Computed properties of Ru2NiCu (R-3m)

The starting structure is that of Ni (Fm-3m), with 1/2 of the Ni replaced by Ru and 1/4 of the Ni replaced by Cu in one ordered arrangement.

PBEsol: plane-wave DFT (Quantum ESPRESSO), gave the structure
PET-OMat-S: machine-learned potential, relaxed for itself

Computing times, on virtual CPUs of a shared server
Method | k-points | One run
PBEsol (Quantum ESPRESSO) | 16×16×16 | 3.1 min on 8 CPUs
PET-OMat-S | n/a | under 1 s on 1 CPU
One run is the wall time to compute the 4-atom cell from scratch, at fixed geometry with those k-points, plus any analysis of its bands, orbitals and charges, which differs between methods.

The density of states is a broadened average over interpolated bands, and can be 20% or more from the value at the Fermi level itself. The properties listed below are for a state with no moment on Ni. The Fermi velocity is from interpolated bands, which at times puts it 10 to 20% too low.

The crystal is trigonal (R-3m). Its primitive cell in POSCAR format:
Ru2NiCu
1.0
-1.2986 2.2493 0
1.2986 2.2493 0
1.2986 -0.7498 -8.4112
Ni Cu Ru
1 1 2
Direct
0 0.5 0.5
0 0 0
0.5044 0.2478 0.2566
0.4956 0.7522 0.7434

Formation energy (eV/atom): PBEsol gives 0.233, PET-OMat-S gives 0.231
Volume per atom (Å³): PBEsol gives 12.28, PET-OMat-S gives 12.76
Bulk modulus (GPa): PET-OMat-S gives 218
Density of states at E_F (states/eV per atom): PBEsol gives 1.23
Highest phonon at Γ (cm⁻¹): PET-OMat-S gives 255
Mean Fermi velocity (10⁵ m/s): PBEsol gives 3.3

It has no band gap in PBEsol, and the states at the Fermi level are mainly Ru d and Ni d.

At 0 K, local-orbital PBE in the program SIESTA finds no imaginary vibration at the zone centre. In PBEsol it is unstable against its elements.